Relaxed structures: Si4GeSn3

Biaxial strain was applied to Si4GeSn3 in the (001) plane. Positive strain is tensile. Indices refer to the conventional cell of the ordered crystal (Cm). The atoms and the rest of the lattice relaxed, so that the only stress is the imposed one.

Si4GeSn3 (Cm), relaxed in r2SCAN (VASP):
{"group": "Cm", "cell": {"a": 13.941, "b": 4.138, "c": 7.201, "beta": 99.84}, "sites": [["Ge", "2a", 0.1356, 0, 0.3779], ["Si", "2a", 0.311, 0, 0.4378], ["Si", "2a", 0.3237, 0.5, 0.9413], ["Si", "2a", 0.3641, 0.5, 0.618], ["Si", "2a", 0.3685, 0, 0.1276], ["Sn", "2a", 0.0527, 0, 0.6692], ["Sn", "2a", 0.0579, 0.5, 0.1989], ["Sn", "2a", 0.1366, 0.5, 0.8793]]}

Si4GeSn3 (Cm), relaxed in PBEsol (VASP):
{"group": "Cm", "cell": {"a": 13.928, "b": 4.111, "c": 7.179, "beta": 99.76}, "sites": [["Ge", "2a", 0.1364, 0, 0.3779], ["Si", "2a", 0.3116, 0, 0.4379], ["Si", "2a", 0.3244, 0.5, 0.9416], ["Si", "2a", 0.3636, 0.5, 0.6179], ["Si", "2a", 0.3679, 0, 0.1278], ["Sn", "2a", 0.0518, 0, 0.6681], ["Sn", "2a", 0.0569, 0.5, 0.1988], ["Sn", "2a", 0.1374, 0.5, 0.8801]]}

Si4GeSn3 (Cm), relaxed in LDA (CP2K):
{"group": "Cm", "cell": {"a": 13.699, "b": 4.079, "c": 7.096, "beta": 99.85}, "sites": [["Ge", "2a", 0.1348, 0, 0.3778], ["Si", "2a", 0.3113, 0, 0.4377], ["Si", "2a", 0.3232, 0.5, 0.941], ["Si", "2a", 0.3646, 0.5, 0.6181], ["Si", "2a", 0.3686, 0, 0.1274], ["Sn", "2a", 0.0537, 0, 0.6707], ["Sn", "2a", 0.0584, 0.5, 0.1983], ["Sn", "2a", 0.1353, 0.5, 0.8789]]}

Si4GeSn3 (Cm), -1.5% biaxial strain in the (001) plane, relaxed in r2SCAN (VASP):
{"group": "Cm", "cell": {"a": 13.729, "b": 4.076, "c": 7.27, "beta": 99.23}, "sites": [["Ge", "2a", 0.3643, 0.5, 0.621], ["Si", "2a", 0.1322, 0.5, 0.8729], ["Si", "2a", 0.1365, 0, 0.3822], ["Si", "2a", 0.1756, 0, 0.0594], ["Si", "2a", 0.1883, 0.5, 0.5629], ["Sn", "2a", 0.3638, 0, 0.1189], ["Sn", "2a", 0.4422, 0, 0.801], ["Sn", "2a", 0.4471, 0.5, 0.3317]]}

Si4GeSn3 (Cm), -1.5% biaxial strain in the (001) plane, relaxed in PBEsol (VASP):
{"group": "Cm", "cell": {"a": 13.719, "b": 4.049, "c": 7.265, "beta": 99.11}, "sites": [["Ge", "2a", 0.3635, 0.5, 0.6208], ["Si", "2a", 0.1329, 0.5, 0.8724], ["Si", "2a", 0.1373, 0, 0.3824], ["Si", "2a", 0.1746, 0, 0.0594], ["Si", "2a", 0.1877, 0.5, 0.5634], ["Sn", "2a", 0.3628, 0, 0.1176], ["Sn", "2a", 0.4431, 0, 0.801], ["Sn", "2a", 0.4481, 0.5, 0.333]]}

Si4GeSn3 (Cm), -1.5% biaxial strain in the (001) plane, relaxed in LDA (CP2K):
{"group": "Cm", "cell": {"a": 13.491, "b": 4.018, "c": 7.167, "beta": 99.22}, "sites": [["Ge", "2a", 0.3652, 0.5, 0.6214], ["Si", "2a", 0.1321, 0.5, 0.8726], ["Si", "2a", 0.1361, 0, 0.3817], ["Si", "2a", 0.176, 0, 0.0594], ["Si", "2a", 0.188, 0.5, 0.5629], ["Sn", "2a", 0.365, 0, 0.1195], ["Sn", "2a", 0.4416, 0, 0.8019], ["Sn", "2a", 0.4461, 0.5, 0.3305]]}

Si4GeSn3 (Cm), -3% biaxial strain in the (001) plane, relaxed in r2SCAN (VASP):
{"group": "Cm", "cell": {"a": 13.52, "b": 4.014, "c": 7.346, "beta": 98.64}, "sites": [["Ge", "2a", 0.3642, 0.5, 0.6203], ["Si", "2a", 0.1331, 0.5, 0.8727], ["Si", "2a", 0.1375, 0, 0.3822], ["Si", "2a", 0.1745, 0, 0.0596], ["Si", "2a", 0.1875, 0.5, 0.5635], ["Sn", "2a", 0.364, 0, 0.1172], ["Sn", "2a", 0.4422, 0, 0.8012], ["Sn", "2a", 0.4471, 0.5, 0.3333]]}

Si4GeSn3 (Cm), -3% biaxial strain in the (001) plane, relaxed in PBEsol (VASP):
{"group": "Cm", "cell": {"a": 13.511, "b": 3.987, "c": 7.348, "beta": 98.54}, "sites": [["Ge", "2a", 0.3634, 0.5, 0.6201], ["Si", "2a", 0.1339, 0.5, 0.872], ["Si", "2a", 0.1386, 0, 0.3825], ["Si", "2a", 0.1732, 0, 0.0596], ["Si", "2a", 0.1867, 0.5, 0.5646], ["Sn", "2a", 0.363, 0, 0.1154], ["Sn", "2a", 0.4433, 0, 0.801], ["Sn", "2a", 0.448, 0.5, 0.3346]]}

Si4GeSn3 (Cm), -3% biaxial strain in the (001) plane, relaxed in LDA (CP2K):
{"group": "Cm", "cell": {"a": 13.285, "b": 3.957, "c": 7.246, "beta": 98.68}, "sites": [["Ge", "2a", 0.365, 0.5, 0.6208], ["Si", "2a", 0.133, 0.5, 0.8723], ["Si", "2a", 0.1372, 0, 0.3815], ["Si", "2a", 0.1748, 0, 0.0599], ["Si", "2a", 0.1871, 0.5, 0.5636], ["Sn", "2a", 0.3651, 0, 0.1174], ["Sn", "2a", 0.4417, 0, 0.802], ["Sn", "2a", 0.4461, 0.5, 0.3325]]}

Si4GeSn3 (Cm), -4.5% biaxial strain in the (001) plane, relaxed in r2SCAN (VASP):
{"group": "Cm", "cell": {"a": 13.311, "b": 3.952, "c": 7.428, "beta": 98.11}, "sites": [["Ge", "2a", 0.364, 0.5, 0.6198], ["Si", "2a", 0.1341, 0.5, 0.8722], ["Si", "2a", 0.1387, 0, 0.3823], ["Si", "2a", 0.1731, 0, 0.0597], ["Si", "2a", 0.1865, 0.5, 0.5645], ["Sn", "2a", 0.3641, 0, 0.1153], ["Sn", "2a", 0.4424, 0, 0.8013], ["Sn", "2a", 0.447, 0.5, 0.335]]}

Si4GeSn3 (Cm), -4.5% biaxial strain in the (001) plane, relaxed in PBEsol (VASP):
{"group": "Cm", "cell": {"a": 13.302, "b": 3.926, "c": 7.436, "beta": 98.06}, "sites": [["Ge", "2a", 0.3631, 0.5, 0.6191], ["Si", "2a", 0.1353, 0.5, 0.8721], ["Si", "2a", 0.14, 0, 0.3825], ["Si", "2a", 0.1716, 0, 0.0603], ["Si", "2a", 0.1853, 0.5, 0.5656], ["Sn", "2a", 0.3631, 0, 0.1132], ["Sn", "2a", 0.4435, 0, 0.801], ["Sn", "2a", 0.448, 0.5, 0.3362]]}

Si4GeSn3 (Cm), -4.5% biaxial strain in the (001) plane, relaxed in LDA (CP2K):
{"group": "Cm", "cell": {"a": 13.08, "b": 3.896, "c": 7.328, "beta": 98.18}, "sites": [["Ge", "2a", 0.3649, 0.5, 0.6201], ["Si", "2a", 0.1342, 0.5, 0.8721], ["Si", "2a", 0.1385, 0, 0.3814], ["Si", "2a", 0.1733, 0, 0.0603], ["Si", "2a", 0.186, 0.5, 0.5645], ["Sn", "2a", 0.3652, 0, 0.1154], ["Sn", "2a", 0.4418, 0, 0.8021], ["Sn", "2a", 0.4461, 0.5, 0.3341]]}

Si4GeSn3 (Cm), -4.5% biaxial strain in the (001) plane, other dimensions held, relaxed in r2SCAN (VASP):
{"group": "Cm", "cell": {"a": 13.311, "b": 3.952, "c": 7.192, "beta": 99.41}, "sites": [["Ge", "2a", 0.3635, 0.5, 0.6206], ["Si", "2a", 0.1341, 0.5, 0.8716], ["Si", "2a", 0.1385, 0, 0.3817], ["Si", "2a", 0.173, 0, 0.0591], ["Si", "2a", 0.1868, 0.5, 0.5635], ["Sn", "2a", 0.3629, 0, 0.1164], ["Sn", "2a", 0.4432, 0, 0.802], ["Sn", "2a", 0.448, 0.5, 0.3352]]}

Si4GeSn3 (Cm), -4.5% biaxial strain in the (001) plane, other dimensions held, relaxed in PBEsol (VASP):
{"group": "Cm", "cell": {"a": 13.302, "b": 3.926, "c": 7.169, "beta": 99.33}, "sites": [["Ge", "2a", 0.3624, 0.5, 0.6209], ["Si", "2a", 0.1353, 0.5, 0.8706], ["Si", "2a", 0.1398, 0, 0.3814], ["Si", "2a", 0.1713, 0, 0.0585], ["Si", "2a", 0.1858, 0.5, 0.5637], ["Sn", "2a", 0.3615, 0, 0.1153], ["Sn", "2a", 0.4446, 0, 0.8025], ["Sn", "2a", 0.4493, 0.5, 0.3371]]}

Si4GeSn3 (Cm), -4.5% biaxial strain in the (001) plane, other dimensions held, relaxed in LDA (CP2K):
{"group": "Cm", "cell": {"a": 13.08, "b": 3.896, "c": 7.088, "beta": 99.44}, "sites": [["Ge", "2a", 0.3644, 0.5, 0.6207], ["Si", "2a", 0.134, 0.5, 0.8717], ["Si", "2a", 0.1381, 0, 0.3813], ["Si", "2a", 0.1734, 0, 0.0597], ["Si", "2a", 0.1864, 0.5, 0.5637], ["Sn", "2a", 0.3642, 0, 0.1165], ["Sn", "2a", 0.4425, 0, 0.8025], ["Sn", "2a", 0.4469, 0.5, 0.3339]]}
